Relaxed structures: Au3InBi2

In Au3InBi2, a fraction x of the Bi atoms was replaced by Sb. Every composition used one cell of 12 atoms with 4 of these sites, and the atoms and the lattice relaxed.

Au3InBi2 (Cmcm), relaxed in PBEsol (VASP):
{"group": "Cmcm", "cell": {"a": 13.526, "b": 7.732, "c": 5.516}, "sites": [["Au", "4a", 0, 0, 0], ["Au", "8e", 0.1538, 0.5, 0], ["Bi", "8g", 0.1706, 0.1639, 0.25], ["In", "4c", 0, 0.3246, 0.75]]}

Au6In2Bi3Sb (Pm), relaxed in PBEsol (VASP):
{"group": "Pm", "cell": {"a": 7.688, "b": 5.517, "c": 7.723, "beta": 119.75}, "sites": [["Au", "2c", 0.3597, 0.2511, 0.6926], ["Au", "2c", 0.6532, 0.2513, 0.3207], ["Au", "2c", 0.9872, 0.2512, 0.9863], ["Bi", "1a", 0.0057, 0, 0.6586], ["Bi", "1a", 0.3213, 0, 0.33], ["Bi", "1b", 0.0061, 0.5, 0.3398], ["In", "1a", 0.677, 0, 0.0132], ["In", "1b", 0.3245, 0.5, 0.999], ["Sb", "1b", 0.6651, 0.5, 0.66]]}

Au3InBiSb (Amm2), relaxed in PBEsol (VASP):
{"group": "Amm2", "cell": {"a": 5.52, "b": 13.321, "c": 7.637}, "sites": [["Au", "4c", 0.2525, 0, 0.9886], ["Au", "8f", 0.2524, 0.1601, 0.506], ["Bi", "4d", 0, 0.1653, 0.1685], ["In", "2a", 0, 0, 0.6653], ["In", "2b", 0.5, 0, 0.3259], ["Sb", "4e", 0.5, 0.1694, 0.8353]]}

Au6In2BiSb3 (Pm), relaxed in PBEsol (VASP):
{"group": "Pm", "cell": {"a": 7.589, "b": 5.518, "c": 7.612, "beta": 119.81}, "sites": [["Au", "2c", 0.334, 0.2512, 0.6806], ["Au", "2c", 0.6782, 0.2512, 0.3318], ["Au", "2c", 0.9881, 0.2513, 0.9874], ["Bi", "1a", 0.3334, 0, 0.3306], ["In", "1a", 0.6656, 0, 0.9998], ["In", "1b", 0.3354, 0.5, 0.011], ["Sb", "1a", 0.0038, 0, 0.6696], ["Sb", "1b", 0.0068, 0.5, 0.3294], ["Sb", "1b", 0.6545, 0.5, 0.6601]]}

Au3InSb2 (Cmcm), relaxed in PBEsol (VASP):
{"group": "Cmcm", "cell": {"a": 13.097, "b": 7.556, "c": 5.516}, "sites": [["Au", "4a", 0, 0, 0], ["Au", "8e", 0.1654, 0.5, 0], ["In", "4c", 0, 0.3333, 0.75], ["Sb", "8g", 0.1652, 0.1694, 0.25]]}
